Crystal record: Lu2InGaO6 (P-6m2)

Lu2InGaO6 was built from Sc2InGaO6 (P-6m2; itself made from ScGaO3 by substitution) by replacing Sc by Y, then replacing Y by Lu.

VASP relaxed the cell in PBEsol, with PBE PAW potentials (O, Ga_d, In_d, Lu_3), a 520 eV cutoff, Gaussian smearing of 0.02 eV. That geometry also served for the hybrid HSE06@PBE (GPAW). A copy was also relaxed with the machine-learned potential SevenNet-0.

Computing times, on virtual CPUs of a shared server
Method | k-points | One run
PBEsol (VASP) | 8×8×2 | not given
r2SCAN (VASP) | 8×8×2 | not given
HSE06@PBE (GPAW) | 5×5×1 | 1.9 min on 4 CPUs
SevenNet-0 | n/a | under 1 s on 1 CPU
One run is the wall time to compute the 10-atom cell from scratch, at fixed geometry with those k-points, plus any analysis of its bands, orbitals and charges, which differs between methods.

A machine-learned potential finds that this structure, once disturbed, distorts and gains at least 21 meV per atom. The HSE06@PBE k-mesh misses a band edge, which was reached by a step of 0.15 eV along the PBEsol bands. PBEsol (VASP): With the Lu_3 pseudopotential, Lu's bonds to O and F come out up to about 1% shorter than in all-electron runs with the same functional, and volumes up to 4% smaller.

The crystal is hexagonal (P-6m2). Its primitive cell in POSCAR format:
Lu2InGaO6
1.0
-1.7563 3.0419 0
-1.7563 -3.0419 0
0 0 11.8058
O Lu Ga In
6 2 1 1
Direct
0.6667 0.3333 0.3184
0 0 0.5
0.6667 0.3333 0.6816
0 0 0
0.3333 0.6667 0.8413
0.3333 0.6667 0.1587
0 0 0.2364
0 0 0.7636
0.3333 0.6667 0
0.6667 0.3333 0.5

Band gap (eV): PBEsol gives 2.23, HSE06@PBE gives 3.95
Formation energy (eV/atom): PBEsol gives −2.786, SevenNet-0 gives −2.709
Volume per atom (Å³): PBEsol gives 12.61, SevenNet-0 gives 13.12
Bulk modulus (GPa): PBEsol gives 174, SevenNet-0 gives 158

In PBEsol the gap is indirect; the valence edge is mainly O p; the conduction edge is mainly In s, O s and O p. In ABINIT, PBEsol gives a band gap of 1.98 eV.

At 0 K, PBEsol finds it unstable, with imaginary vibration at the zone centre (down to 74i cm⁻¹).